AuCuFe2P2 (P-4m2)

AuCuFe2P2 was derived from AuCuMn2As2 (P-4m2; itself made from CuMnAs by substitution) by replacing Mn by Fe, then replacing As by P.

How was it computed?
We optimised the atoms and lattice with plane-wave PBE in VASP, keeping the symmetry. For comparison we relaxed it with the machine-learned potential MACE-MPA-0.

Computing times, on virtual CPUs of a shared server
Method | k-points | One run
PBE (VASP) | 10×10×5 | 4.9 min on 1 CPU
MACE-MPA-0 | n/a | under 1 s on 1 CPU
One run is the wall time to compute the 6-atom cell from scratch, at fixed geometry with those k-points, plus any analysis of its bands, orbitals and charges, which differs between methods.

A machine-learned potential finds that this structure, once disturbed, distorts and gains at least 339 meV per atom. The density of states is a broadened average over interpolated bands, and can be 20% or more from the value at the Fermi level itself. The formation energy's elemental references include orthorhombic P. Bulk AuCuFe2P2 was computed with parallel spins. At its relaxed geometry under PBE, one antiparallel start ends about 30 meV per magnetic atom higher, and no other order was tried.

What does the calculation predict?
Method | Formation energy (eV/atom) | Spin moment per atom (μB) | Volume per atom (Å³) | Density of states at E_F (states/eV per atom)
PBE | 0.159 | 0.56 | 13.93 | 0.86
MACE-MPA-0 | 0.145 | n/a | 13.93 | n/a

It has no band gap in PBE, and the states at the Fermi level are mainly Fe d.

What is known of its stability?
At 0 K, MACE-MPA-0 finds it unstable, with imaginary vibration at the zone centre (down to 101i cm⁻¹). In PBE it is unstable against its elements.

Where are the atoms?
data_AuCuFe2P2
_symmetry_space_group_name_H-M 'P-4m2'
_symmetry_Int_Tables_number 115
_cell_length_a 3.374
_cell_length_b 3.374
_cell_length_c 7.341
_cell_angle_alpha 90
_cell_angle_beta 90
_cell_angle_gamma 90
loop_
_atom_site_label
_atom_site_fract_x
_atom_site_fract_y
_atom_site_fract_z
Fe1 0 0.5 0.1999
Cu1 0.5 0.5 0.5
P1 0.5 0 0.1095
Au1 0 0 0.5